Relaxed structures: TaWTe4

One point defect at a time was put into TaWTe4: Ta vacancy; W vacancy; Ta-on-W antisite. The perfect cell has 24 atoms. Its lattice was held, and the atoms relaxed.

A neutral Ta vacancy in TaWTe4 (P-6m2), 24-atom cell, relaxed in rev-vdW-DF2 (VASP):
{"group": "P-6m2", "cell": {"a": 7.209, "c": 13.963}, "sites": [["Ta", "3j", 0.1572, 0.3143, 0], ["Te", "2h", "1/3", "2/3", 0.1264], ["Te", "2i", "2/3", "1/3", 0.3721], ["Te", "6n", 0.1669, 0.3338, 0.3713], ["Te", "6n", 0.3326, 0.1663, 0.135], ["W", "1d", "1/3", "2/3", 0.5], ["W", "3k", 0.3323, 0.1661, 0.5]]}

A neutral Ta-on-W antisite in TaWTe4 (P-6m2), 24-atom cell, relaxed in rev-vdW-DF2 (VASP):
{"group": "P-6m2", "cell": {"a": 7.209, "c": 13.963}, "sites": [["Ta", "1b", 0, 0, 0.5], ["Ta", "1c", "1/3", "2/3", 0], ["Ta", "3j", 0.3325, 0.1663, 0], ["Te", "2g", 0, 0, 0.1338], ["Te", "2h", "1/3", "2/3", 0.3732], ["Te", "6n", 0.3367, 0.1684, 0.3695], ["Te", "6n", 0.5, 0.0001, 0.1334], ["W", "3k", 0.502, 0.004, 0.5]]}
